Relaxed structures: MgLa3In12

One point defect at a time was put into MgLa3In12: Mg-on-In antisite (site 2 of 5); In vacancy (site 4 of 5). The perfect cell has 32 atoms. Its lattice was held, and the atoms relaxed.

MgLa3In12 (P4/mmm), relaxed in r2SCAN:
{"group": "P4/mmm", "cell": {"a": 4.743, "c": 18.758}, "sites": [["In", "1c", 0.5, 0.5, 0], ["In", "1d", 0.5, 0.5, 0.5], ["In", "2h", 0.5, 0.5, 0.2478], ["In", "4i", 0, 0.5, 0.1293], ["In", "4i", 0, 0.5, 0.3897], ["La", "1a", 0, 0, 0], ["La", "2g", 0, 0, 0.26], ["Mg", "1b", 0, 0, 0.5]]}

MgLa3In12 (P4/mmm), relaxed in PBEsol:
{"group": "P4/mmm", "cell": {"a": 4.691, "c": 18.516}, "sites": [["In", "1c", 0.5, 0.5, 0], ["In", "1d", 0.5, 0.5, 0.5], ["In", "2h", 0.5, 0.5, 0.2494], ["In", "4i", 0, 0.5, 0.1287], ["In", "4i", 0, 0.5, 0.387], ["La", "1a", 0, 0, 0], ["La", "2g", 0, 0, 0.2583], ["Mg", "1b", 0, 0, 0.5]]}

MgLa3In12 (P4/mmm), relaxed in r2SCAN+D3(BJ)-ATM:
{"group": "P4/mmm", "cell": {"a": 4.72, "c": 18.646}, "sites": [["In", "1c", 0.5, 0.5, 0], ["In", "1d", 0.5, 0.5, 0.5], ["In", "2h", 0.5, 0.5, 0.2486], ["In", "4i", 0, 0.5, 0.1294], ["In", "4i", 0, 0.5, 0.3898], ["La", "1a", 0, 0, 0], ["La", "2g", 0, 0, 0.2602], ["Mg", "1b", 0, 0, 0.5]]}

A neutral Mg-on-In antisite (site 2 of 5) in MgLa3In12 (P4/mmm), 32-atom cell, relaxed in r2SCAN:
{"group": "I4/mmm", "cell": {"a": 6.708, "c": 37.516}, "sites": [["In", "2a", 0, 0, 0], ["In", "4e", 0, 0, 0.1231], ["In", "4e", 0, 0, 0.2518], ["In", "4e", 0, 0, 0.3732], ["In", "16m", 0.2468, 0.2468, 0.185], ["In", "16m", 0.2474, 0.2474, 0.4459], ["La", "4d", 0, 0.5, 0.25], ["La", "8g", 0, 0.5, 0.1195], ["Mg", "2b", 0, 0, 0.5], ["Mg", "4c", 0, 0.5, 0]]}

A neutral Mg-on-In antisite (site 2 of 5) in MgLa3In12 (P4/mmm), 32-atom cell, relaxed in PBEsol:
{"group": "I4/mmm", "cell": {"a": 6.634, "c": 37.032}, "sites": [["In", "2a", 0, 0, 0], ["In", "4e", 0, 0, 0.1233], ["In", "4e", 0, 0, 0.2507], ["In", "4e", 0, 0, 0.3745], ["In", "16m", 0.2475, 0.2475, 0.4445], ["In", "16m", 0.2487, 0.2487, 0.1854], ["La", "4d", 0, 0.5, 0.25], ["La", "8g", 0, 0.5, 0.1203], ["Mg", "2b", 0, 0, 0.5], ["Mg", "4c", 0, 0.5, 0]]}

A neutral In vacancy (site 4 of 5) in MgLa3In12 (P4/mmm), 32-atom cell, relaxed in r2SCAN:
31
Lattice="-4.7433 4.7433 0 -4.7433 -4.7433 0 4.7433 0 18.7582" pbc="T T T"
La -4.743 0.017 0.009
La -4.743 4.726 0.009
In -2.399 -2.372 0.116
In -2.344 2.372 0.116
In -7.115 0 2.405
In -2.372 0 2.405
In -4.743 2.372 2.416
In -2.468 -2.372 4.453
In -2.276 2.372 4.453
La -4.743 0.037 4.848
La 0 -0.037 4.848
In -4.743 -2.372 7.229
In -7.115 0 7.252
In -2.372 0 7.252
In -4.743 2.372 7.258
In -2.37 -2.372 9.37
Mg -4.743 -0.003 9.36
Mg 0 0.003 9.36
In -2.374 2.372 9.37
In 0 -2.372 11.488
In -2.372 0 11.483
In 2.372 0 11.483
In 0 2.372 11.479
La -4.743 0.005 13.923
La 0 -0.005 13.923
In -2.377 -2.372 14.169
In -2.366 2.372 14.169
In 0 -2.372 16.389
In -2.372 0 16.391
In 2.372 0 16.391
In 0 2.372 16.383

A neutral In vacancy (site 4 of 5) in MgLa3In12 (P4/mmm), 32-atom cell, relaxed in PBEsol:
31
Lattice="-4.6909 4.6909 0 -4.6909 -4.6909 0 4.6909 0 18.5159" pbc="T T T"
La -4.691 0.014 0.013
La -4.691 4.677 0.013
In -2.372 -2.345 0.101
In -2.319 2.345 0.101
In -7.036 0 2.364
In -2.345 0 2.364
In -4.691 2.345 2.372
In -2.425 -2.345 4.444
In -2.266 2.345 4.444
La -4.691 0.03 4.756
La 0 -0.03 4.756
In -4.691 -2.345 7.093
In -7.036 0 7.112
In -2.345 0 7.112
In -4.691 2.345 7.115
In -2.343 -2.345 9.249
Mg -4.691 -0.002 9.238
Mg 0 0.002 9.238
In -2.348 2.345 9.249
In 0 -2.345 11.382
In -2.345 0 11.379
In 2.345 0 11.379
In 0 2.345 11.373
La -4.691 0.004 13.772
La 0 -0.004 13.772
In -2.351 -2.345 13.952
In -2.34 2.345 13.952
In 0 -2.345 16.19
In -2.345 0 16.189
In 2.345 0 16.189
In 0 2.345 16.184

A neutral In vacancy (site 4 of 5) in MgLa3In12 (P4/mmm), 32-atom cell, relaxed in r2SCAN+D3(BJ)-ATM:
31
Lattice="-4.7203 4.7203 0 -4.7203 -4.7203 0 4.7203 0 18.6456" pbc="T T T"
La -4.72 0.014 0.012
La -4.72 4.707 0.012
In -2.387 -2.36 0.116
In -2.333 2.36 0.116
In -7.08 0 2.392
In -2.36 0 2.392
In -4.72 2.36 2.402
In -2.455 -2.36 4.441
In -2.266 2.36 4.441
La -4.72 0.036 4.822
La 0 -0.036 4.822
In -4.72 -2.36 7.187
In -7.08 0 7.209
In -2.36 0 7.209
In -4.72 2.36 7.215
In -2.358 -2.36 9.314
Mg -4.72 -0.003 9.305
Mg 0 0.003 9.305
In -2.362 2.36 9.314
In 0 -2.36 11.417
In -2.36 0 11.413
In 2.36 0 11.413
In 0 2.36 11.409
La -4.72 0.004 13.835
La 0 -0.004 13.835
In -2.366 -2.36 14.068
In -2.355 2.36 14.068
In 0 -2.36 16.288
In -2.36 0 16.291
In 2.36 0 16.291
In 0 2.36 16.284
